Relaxed structures: HfGeO4

One point defect at a time was put into HfGeO4: O vacancy; Ge vacancy; Hf vacancy. The perfect cell has 24 atoms. Its lattice was held, and the atoms relaxed.

A neutral Ge vacancy in HfGeO4 (I41/a), 24-atom cell, spin-polarized, relaxed in PBE:
23
Lattice="2.4499 2.4499 -5.3201 -2.4499 -2.4499 -5.3201 -4.8998 4.8998 0" pbc="T T T"
O -1.41 0.978 -9.656
O -3.489 3.922 -9.656
Hf -2.413 0.058 -7.978
Hf -2.487 4.841 -7.978
O -0.756 1.221 -7.062
O -4.144 3.679 -7.062
O -1.494 -1.025 -6.323
O -3.406 5.925 -6.323
O -3.258 1.135 -6.211
O -1.642 3.765 -6.211
Hf 0 0 -5.289
Ge -2.45 2.45 -5.306
O -1.126 1.639 -4.42
O -3.774 3.261 -4.42
O -1.076 -0.881 -3.555
O -3.669 0.769 -3.551
O -1.231 4.131 -3.551
O -3.824 5.78 -3.555
Ge -2.312 0.015 -2.655
Ge -2.588 4.884 -2.655
O -1.56 1.371 -1.791
O -3.34 3.528 -1.791
Hf -2.45 2.45 -0.037

A neutral Hf vacancy in HfGeO4 (I41/a), 24-atom cell, spin-polarized, relaxed in PBE:
23
Lattice="2.4499 2.4499 -5.3201 -2.4499 -2.4499 -5.3201 -4.8998 4.8998 0" pbc="T T T"
Hf -2.45 2.45 -10.615
O -1.287 0.869 -9.747
O -3.613 4.031 -9.747
Ge -4.883 2.42 -7.964
Ge -0.017 2.479 -7.964
Hf -2.383 -0.064 -7.939
Hf -2.517 4.964 -7.939
O -1.178 1.49 -7.058
O -3.721 3.409 -7.058
O -1.563 -1.277 -6.363
O -3.337 6.176 -6.363
O -3.258 0.909 -6.122
O -1.642 3.991 -6.122
Ge -2.45 2.45 -5.692
O -1.256 1.912 -4.337
O -3.644 2.988 -4.337
O -1.273 -0.92 -3.504
O -3.803 0.908 -3.525
O -1.096 3.992 -3.525
O -3.626 5.82 -3.504
O -1.634 1.332 -1.782
O -3.266 3.568 -1.782
Ge 0 0 -0.014
